Tetragonal V4Co5P5 from first principles

V4Co5P5 was modelled from V4Co5Sb5 (I-4) by replacing Sb by P.

VASP relaxed the cell in r2SCAN, with PBE PAW potentials (P, V_sv, Co), a 500 eV cutoff, Gaussian smearing of 0.02 eV. That geometry also served for the hybrid HSE06 (VASP). A copy was also relaxed with PBEsol (GPAW) and the machine-learned potential PET-OMat-S.

Computing times, on virtual CPUs of a shared AMD EPYC server
Method | k-points | One run
r2SCAN (VASP) | 5×5×5 | not given
r2SCAN (GPAW) | 5×5×5 | 39 min on 8 CPUs
PBEsol (GPAW) | 5×5×5 | 8.1 min on 4 CPUs
HSE06 (VASP) | 3×3×3 | not given
PET-OMat-S | n/a | under 1 s on 1 CPU
One run is the wall time to compute the 14-atom cell from scratch, at fixed geometry with those k-points, plus any analysis of its bands, orbitals and charges, which differs between methods.

The properties listed below are for a state with no moment on Co. The formation energy's elemental references include orthorhombic P.

data_V4Co5P5
_symmetry_space_group_name_H-M 'I-4'
_symmetry_Int_Tables_number 82
_cell_length_a 8.319
_cell_length_b 8.319
_cell_length_c 5.298
_cell_angle_alpha 90
_cell_angle_beta 90
_cell_angle_gamma 90
loop_
_atom_site_label
_atom_site_fract_x
_atom_site_fract_y
_atom_site_fract_z
V1 0.4006 0.2985 0.2484
Co1 0 0 0
Co2 0.6052 0.2083 0.0108
P1 0.5 0 0.25
P2 0.0954 0.2078 0.2486

Property | r2SCAN | HSE06 | PBEsol | PET-OMat-S
Band gap (eV) | 0.78 | 1.67 | 0.51 | n/a
Formation energy (eV/atom) | −0.659 | n/a | −0.694 | −0.607
Volume per atom (Å³) | 13.09 | n/a | 13.02 | 13.33
Bulk modulus (GPa) | n/a | n/a | n/a | 179
Harmonic-mean electron mass (m_e) | 0.896 | n/a | 0.862 | n/a
Harmonic-mean hole mass (m_e) | 2.40 | n/a | 2.27 | n/a

In r2SCAN the gap is indirect; the valence edge is mainly Co d and V d; the conduction edge is mainly V d.

At 0 K, PET-OMat-S finds no imaginary vibration at the zone centre.